Crystal record: La2NiPtGe4 (C2/m)

La2NiPtGe4 was derived from LaNiGe2 (Cmcm) by making a 2 + 2 superlattice of Ni and Pt (001) planes.

Structure relaxed by r2SCAN in our DFT code. Relaxed separately: the hybrid HSE06 (our DFT code) and PBEsol (our DFT code).

Computing times, on virtual CPUs of a shared AMD EPYC server
Method | k-points | One run
r2SCAN (our DFT code) | 8×4×8 | 3.3 min on 2 CPUs
PBEsol (our DFT code) | 8×4×8 | 2.3 min on 2 CPUs
r2SCAN (our DFT code, second run) | 8×4×8 | 2 min on 2 CPUs
HSE06 (our DFT code) | 8×4×8 | 2.4 min on 16 CPUs
HSEsol (our DFT code) | 8×4×8 | 2.3 min on 16 CPUs
One run is the wall time to compute the 16-atom cell from scratch, at fixed geometry with those k-points, plus any analysis of its bands, orbitals and charges, which differs between methods.

The properties listed below are for a state with no moment on Ni. HSE06 tends to make a metal's bands too wide and its moments too large, so a GGA is often nearer to measurement. The density of states is a broadened average over interpolated bands, and can be 20% or more from the value at the Fermi level itself.

Property | r2SCAN | HSE06 | PBEsol
Formation energy (eV/atom) | −0.908 | −0.951 | −0.898
Volume per atom (Å³) | 20.26 | 20.08 | 19.73
Density of states within 0.4 eV of E_F (states/eV per atom) | 0.41 | 0.34 | 0.43

It has no band gap in r2SCAN, and the states at the Fermi level are mainly Ge p and La d. It has none in HSE06 or HSEsol either. r2SCAN in the program GPAW has no result, as it didn't converge within the allowed steps.

At 0 K, the machine-learned potential SevenNet-l3i5 finds no imaginary vibration in a supercell of 32 atoms.

The crystal is monoclinic (C2/m). Its primitive cell in POSCAR format:
La2NiPtGe4
1.0
-1.0819 4.2444 0
-0.0035 -0.0009 8.6482
8.8335 -0.0083 -0.0035
Pt Ni Ge La
2 2 8 4
Direct
0.6812 0.1218 0.3625
0.3188 0.3782 0.6375
0.6809 0.6281 0.3618
0.3191 0.8719 0.6382
0.5366 0.1225 0.0731
0.5434 0.6277 0.0869
0.4634 0.3775 0.9269
0.4566 0.8723 0.9131
0.2537 0.1142 0.5074
0.2464 0.6356 0.4928
0.7463 0.3858 0.4926
0.7536 0.8644 0.5072
0.8904 0.1233 0.7808
0.8931 0.6261 0.7863
0.1096 0.3767 0.2192
0.1069 0.8739 0.2137